Relaxed structures: YSc3InN5

One point defect at a time was put into YSc3InN5: Sc vacancy (site 2 of 3); Sc vacancy (site 3 of 3). The perfect cell has 30 atoms. Its lattice was held, and the atoms relaxed.

A neutral Sc vacancy (site 2 of 3) in YSc3InN5 (Cm), 30-atom cell, relaxed in PBEsol (VASP):
29
Lattice="5.3445 -4.8817 0.0107 5.3445 4.8817 0.0107 -3.8731 0 6.9571" pbc="T T T"
In 5.356 -1.604 0.109
In 0.034 0 0.063
In 5.356 1.604 0.109
N 3.797 0 0.666
N 3.837 -3.247 0.819
N 3.837 3.247 0.819
Sc 2.507 -1.594 1.452
Sc 7.68 0 1.482
Sc 2.507 1.594 1.452
N 6.443 -1.745 2.119
N 6.443 1.745 2.119
N 1.013 0 2.16
Sc 4.88 -3.207 2.75
Sc 4.88 3.207 2.75
N 8.701 0 3.411
N 3.276 -1.74 3.492
N 3.276 1.74 3.492
Sc 1.903 -3.268 4.112
Sc 1.972 0 4.095
Sc 1.903 3.268 4.112
N 0.509 -1.636 4.72
N 0.509 1.636 4.72
N 5.991 0 4.972
Y 4.392 -1.607 5.54
Y -0.969 0 5.522
Y 4.392 1.607 5.54
N 2.929 -3.235 6.295
N 2.897 0 6.282
N 2.929 3.235 6.295

A neutral Sc vacancy (site 3 of 3) in YSc3InN5 (Cm), 30-atom cell, spin-polarized, relaxed in PBEsol (VASP):
29
Lattice="5.3445 -4.8817 0.0107 5.3445 4.8817 0.0107 -3.8731 0 6.9571" pbc="T T T"
In 5.439 -1.658 0.082
In 0.094 0.031 0.071
In 5.305 1.627 0.079
N 3.939 -0.134 0.74
N 3.939 3.388 0.74
N 3.846 -3.254 0.846
Sc 2.42 -1.57 1.456
Sc 7.764 -0.057 1.467
N 6.318 1.627 2.148
N 6.259 -1.509 2.226
N 0.915 -0.118 2.215
Sc 4.953 -3.254 2.733
Sc 4.806 0.038 2.759
Sc 4.806 3.216 2.759
N 3.367 -1.605 3.423
N 8.711 -0.023 3.433
N 3.442 1.627 3.578
Sc 1.937 -3.254 4.09
Sc 1.943 0.023 4.085
Sc 1.943 3.231 4.085
N 0.529 -1.618 4.737
N 5.873 -0.009 4.748
N 0.539 1.627 4.732
Y 4.391 -1.647 5.621
Y -0.953 0.02 5.61
Y 4.427 1.627 5.636
N 2.799 -3.254 6.09
N 2.928 0.001 6.299
N 2.928 3.253 6.299
